Relaxed structures: Ga2SiS

A uniaxial stress strained Ga2SiS along [100]. Positive strain is tensile. The atoms and the rest of the lattice relaxed, so that the only stress is the imposed one.

Ga2SiS (I-42d), relaxed in LDA (VASP):
{"group": "I-42d", "cell": {"a": 5.473, "c": 11.087}, "sites": [["Ga", "8d", 0.2417, 0.75, 0.125], ["S", "4b", 0, 0, 0.5], ["Si", "4a", 0, 0, 0]]}

Ga2SiS (I-42d), relaxed in r2SCAN+D4 (our DFT code):
{"group": "I-42d", "cell": {"a": 5.513, "c": 11.189}, "sites": [["Ga", "8d", 0.2397, 0.75, 0.125], ["S", "4b", 0, 0, 0.5], ["Si", "4a", 0, 0, 0]]}

Ga2SiS (I-42d), relaxed in r2SCAN-L (VASP):
{"group": "I-42d", "cell": {"a": 5.543, "c": 11.242}, "sites": [["Ga", "8d", 0.2381, 0.75, 0.125], ["S", "4b", 0, 0, 0.5], ["Si", "4a", 0, 0, 0]]}

Ga2SiS (I-42d), -1% uniaxial strain along [100], relaxed in r2SCAN (our DFT code):
{"group": "I2_12_12_1", "cell": {"a": 5.48, "b": 5.558, "c": 11.267}, "sites": [["Ga", "4a", 0.2392, 0, 0.75], ["Ga", "4b", 0.25, 0.4893, 0.5], ["S", "4c", 0, 0.25, 0.1244], ["Si", "4c", 0, 0.25, 0.6252]]}

Ga2SiS (I-42d), -1% uniaxial strain along [100], relaxed in PBEsol (our DFT code):
{"group": "I2_12_12_1", "cell": {"a": 5.466, "b": 5.544, "c": 11.224}, "sites": [["Ga", "4a", 0.2412, 0, 0.75], ["Ga", "4b", 0.25, 0.4912, 0.5], ["S", "4c", 0, 0.25, 0.1245], ["Si", "4c", 0, 0.25, 0.6251]]}

Ga2SiS (I-42d), -1% uniaxial strain along [100], relaxed in LDA (VASP):
{"group": "I2_12_12_1", "cell": {"a": 5.419, "b": 5.496, "c": 11.119}, "sites": [["Ga", "4a", 0.2417, 0, 0.75], ["Ga", "4b", 0.25, 0.4918, 0.5], ["S", "4c", 0, 0.25, 0.1245], ["Si", "4c", 0, 0.25, 0.6251]]}

Ga2SiS (I-42d), -1% uniaxial strain along [100], relaxed in r2SCAN+D4 (our DFT code):
{"group": "I2_12_12_1", "cell": {"a": 5.457, "b": 5.535, "c": 11.219}, "sites": [["Ga", "4a", 0.2398, 0, 0.75], ["Ga", "4b", 0.25, 0.4898, 0.5], ["S", "4c", 0, 0.25, 0.1244], ["Si", "4c", 0, 0.25, 0.6252]]}

Ga2SiS (I-42d), -1% uniaxial strain along [100], relaxed in r2SCAN-L (VASP):
{"group": "I2_12_12_1", "cell": {"a": 5.488, "b": 5.566, "c": 11.274}, "sites": [["Ga", "4a", 0.2389, 0, 0.75], ["Ga", "4b", 0.25, 0.4877, 0.5], ["S", "4c", 0, 0.25, 0.1243], ["Si", "4c", 0, 0.25, 0.6254]]}

Ga2SiS (I-42d), -1% uniaxial strain along [100], relaxed in HSE06 (our DFT code):
{"group": "I2_12_12_1", "cell": {"a": 5.497, "b": 5.574, "c": 11.301}, "sites": [["Ga", "4a", 0.2398, 0, 0.75], ["Ga", "4b", 0.25, 0.4899, 0.5], ["S", "4c", 0, 0.25, 0.1244], ["Si", "4c", 0, 0.25, 0.6251]]}

Ga2SiS (I-42d), +1% uniaxial strain along [100], relaxed in r2SCAN (our DFT code):
{"group": "I2_12_12_1", "cell": {"a": 5.514, "b": 5.591, "c": 11.208}, "sites": [["Ga", "4a", 0.239, 0.5, 0.75], ["Ga", "4b", 0.25, 0.0108, 0.5], ["S", "4c", 0, 0.25, 0.1244], ["Si", "4c", 0, 0.25, 0.6252]]}

Ga2SiS (I-42d), +1% uniaxial strain along [100], relaxed in PBEsol (our DFT code):
{"group": "I2_12_12_1", "cell": {"a": 5.498, "b": 5.576, "c": 11.162}, "sites": [["Ga", "4a", 0.241, 0.5, 0.75], ["Ga", "4b", 0.25, 0.0088, 0.5], ["S", "4c", 0, 0.25, 0.1245], ["Si", "4c", 0, 0.25, 0.6251]]}

Ga2SiS (I-42d), +1% uniaxial strain along [100], relaxed in LDA (VASP):
{"group": "I2_12_12_1", "cell": {"a": 5.451, "b": 5.528, "c": 11.057}, "sites": [["Ga", "4a", 0.2416, 0.5, 0.75], ["Ga", "4b", 0.25, 0.0083, 0.5], ["S", "4c", 0, 0.25, 0.1245], ["Si", "4c", 0, 0.25, 0.6251]]}

Ga2SiS (I-42d), +1% uniaxial strain along [100], relaxed in r2SCAN+D4 (our DFT code):
{"group": "I2_12_12_1", "cell": {"a": 5.49, "b": 5.568, "c": 11.16}, "sites": [["Ga", "4a", 0.2396, 0.5, 0.75], ["Ga", "4b", 0.25, 0.0103, 0.5], ["S", "4c", 0, 0.25, 0.1244], ["Si", "4c", 0, 0.25, 0.6252]]}

Ga2SiS (I-42d), +1% uniaxial strain along [100], relaxed in r2SCAN-L (VASP):
{"group": "I2_12_12_1", "cell": {"a": 5.521, "b": 5.599, "c": 11.211}, "sites": [["Ga", "4a", 0.2383, 0.5, 0.75], ["Ga", "4b", 0.25, 0.0123, 0.5], ["S", "4c", 0, 0.25, 0.1244], ["Si", "4c", 0, 0.25, 0.6253]]}

Ga2SiS (I-42d), +1% uniaxial strain along [100], relaxed in HSE06 (our DFT code):
{"group": "I2_12_12_1", "cell": {"a": 5.53, "b": 5.608, "c": 11.242}, "sites": [["Ga", "4a", 0.2396, 0.5, 0.75], ["Ga", "4b", 0.25, 0.0102, 0.5], ["S", "4c", 0, 0.25, 0.1244], ["Si", "4c", 0, 0.25, 0.6251]]}

Ga2SiS (I-42d), +2% uniaxial strain along [100], relaxed in r2SCAN (our DFT code):
{"group": "I2_12_12_1", "cell": {"a": 5.492, "b": 5.646, "c": 11.181}, "sites": [["Ga", "4a", 0.2388, 0.5, 0.75], ["Ga", "4b", 0.25, 0.0108, 0.5], ["S", "4c", 0, 0.25, 0.1239], ["Si", "4c", 0, 0.25, 0.6253]]}

Ga2SiS (I-42d), +2% uniaxial strain along [100], relaxed in PBEsol (our DFT code):
{"group": "I2_12_12_1", "cell": {"a": 5.476, "b": 5.631, "c": 11.134}, "sites": [["Ga", "4a", 0.2409, 0.5, 0.75], ["Ga", "4b", 0.25, 0.0088, 0.5], ["S", "4c", 0, 0.25, 0.1239], ["Si", "4c", 0, 0.25, 0.6253]]}

Ga2SiS (I-42d), +2% uniaxial strain along [100], relaxed in LDA (VASP):
{"group": "I2_12_12_1", "cell": {"a": 5.429, "b": 5.583, "c": 11.029}, "sites": [["Ga", "4a", 0.2414, 0.5, 0.75], ["Ga", "4b", 0.25, 0.0082, 0.5], ["S", "4c", 0, 0.25, 0.1239], ["Si", "4c", 0, 0.25, 0.6252]]}

Ga2SiS (I-42d), +2% uniaxial strain along [100], relaxed in r2SCAN+D4 (our DFT code):
{"group": "I2_12_12_1", "cell": {"a": 5.468, "b": 5.623, "c": 11.133}, "sites": [["Ga", "4a", 0.2394, 0.5, 0.75], ["Ga", "4b", 0.25, 0.0104, 0.5], ["S", "4c", 0, 0.25, 0.1239], ["Si", "4c", 0, 0.25, 0.6253]]}

Ga2SiS (I-42d), +2% uniaxial strain along [100], relaxed in r2SCAN-L (VASP):
{"group": "I2_12_12_1", "cell": {"a": 5.496, "b": 5.654, "c": 11.177}, "sites": [["Ga", "4a", 0.2385, 0.5, 0.75], ["Ga", "4b", 0.25, 0.0126, 0.5], ["S", "4c", 0, 0.25, 0.1237], ["Si", "4c", 0, 0.25, 0.6255]]}

Ga2SiS (I-42d), +2% uniaxial strain along [100], relaxed in HSE06 (our DFT code):
{"group": "I2_12_12_1", "cell": {"a": 5.508, "b": 5.663, "c": 11.215}, "sites": [["Ga", "4a", 0.2394, 0.5, 0.75], ["Ga", "4b", 0.25, 0.0102, 0.5], ["S", "4c", 0, 0.25, 0.1239], ["Si", "4c", 0, 0.25, 0.6253]]}

Ga2SiS (I-42d), +2% uniaxial strain along [100], other dimensions held, relaxed in r2SCAN (our DFT code):
{"group": "I2_12_12_1", "cell": {"a": 5.536, "b": 5.646, "c": 11.237}, "sites": [["Ga", "4a", 0.2383, 0.5, 0.75], ["Ga", "4b", 0.25, 0.0114, 0.5], ["S", "4c", 0, 0.25, 0.1242], ["Si", "4c", 0, 0.25, 0.6252]]}

Ga2SiS (I-42d), +2% uniaxial strain along [100], other dimensions held, relaxed in PBEsol (our DFT code):
{"group": "I2_12_12_1", "cell": {"a": 5.521, "b": 5.631, "c": 11.193}, "sites": [["Ga", "4a", 0.2404, 0.5, 0.75], ["Ga", "4b", 0.25, 0.0093, 0.5], ["S", "4c", 0, 0.25, 0.1242], ["Si", "4c", 0, 0.25, 0.6252]]}

Ga2SiS (I-42d), +2% uniaxial strain along [100], other dimensions held, relaxed in LDA (VASP):
{"group": "I2_12_12_1", "cell": {"a": 5.474, "b": 5.583, "c": 11.088}, "sites": [["Ga", "4a", 0.2409, 0.5, 0.75], ["Ga", "4b", 0.25, 0.0088, 0.5], ["S", "4c", 0, 0.25, 0.1242], ["Si", "4c", 0, 0.25, 0.6252]]}

Ga2SiS (I-42d), +2% uniaxial strain along [100], other dimensions held, relaxed in r2SCAN+D4 (our DFT code):
{"group": "I2_12_12_1", "cell": {"a": 5.513, "b": 5.623, "c": 11.189}, "sites": [["Ga", "4a", 0.2389, 0.5, 0.75], ["Ga", "4b", 0.25, 0.0109, 0.5], ["S", "4c", 0, 0.25, 0.1242], ["Si", "4c", 0, 0.25, 0.6252]]}

Ga2SiS (I-42d), +2% uniaxial strain along [100], other dimensions held, relaxed in r2SCAN-L (VASP):
{"group": "I2_12_12_1", "cell": {"a": 5.543, "b": 5.654, "c": 11.242}, "sites": [["Ga", "4a", 0.237, 0.5, 0.75], ["Ga", "4b", 0.25, 0.0128, 0.5], ["S", "4c", 0, 0.25, 0.1242], ["Si", "4c", 0, 0.25, 0.6252]]}

Ga2SiS (I-42d), +2% uniaxial strain along [100], other dimensions held, relaxed in HSE06 (our DFT code):
{"group": "I2_12_12_1", "cell": {"a": 5.552, "b": 5.663, "c": 11.271}, "sites": [["Ga", "4a", 0.2389, 0.5, 0.75], ["Ga", "4b", 0.25, 0.0108, 0.5], ["S", "4c", 0, 0.25, 0.1242], ["Si", "4c", 0, 0.25, 0.6252]]}
